Relaxed structures: CoNiCu2

Superlattices of CoNiCu2 and CoNiFe2 were built with (100) interfaces. Each has n planes of Cu and then n of Fe, and n was varied. Indices refer to the conventional cell of the ordered crystal (Imm2). On the hexagonal axes of the simpler crystal in which Co and Ni aren't told apart, (100) is of the type {11-20}. Each stands free: its atoms and lattice relaxed, so the two kinds of layer share one in-plane lattice. The two pure crystals are given unstrained, in the same structure.

CoNiFe2 (Imm2), spin-polarized, relaxed in PBEsol (VASP):
{"group": "Imm2", "cell": {"a": 2.434, "b": 8.128, "c": 4.302}, "sites": [["Co", "2b", 0, 0.5, 0.6615], ["Fe", "4d", 0, 0.251, 0.3377], ["Ni", "2a", 0, 0, 0.6631]]}
